Relaxed structures: MgCd2Zn2O5

In MgCd2Zn2O5, every Cd atom was replaced by Ca, Cu or Hg. Each began in the structure of MgCd2Zn2O5, and the atoms and the lattice relaxed within its symmetry.

MgCd2Zn2O5 (R3m), relaxed in PBE (VASP):
{"group": "R3m", "cell": {"a": 3.388, "c": 42.522}, "sites": [["Cd", "3a", 0, 0, 0.7997], ["Cd", "3a", 0, 0, 0.9975], ["Mg", "3a", 0, 0, 0.4002], ["O", "3a", 0, 0, 0.1561], ["O", "3a", 0, 0, 0.354], ["O", "3a", 0, 0, 0.5503], ["O", "3a", 0, 0, 0.7474], ["O", "3a", 0, 0, 0.9451], ["Zn", "3a", 0, 0, 0.2024], ["Zn", "3a", 0, 0, 0.5971]]}
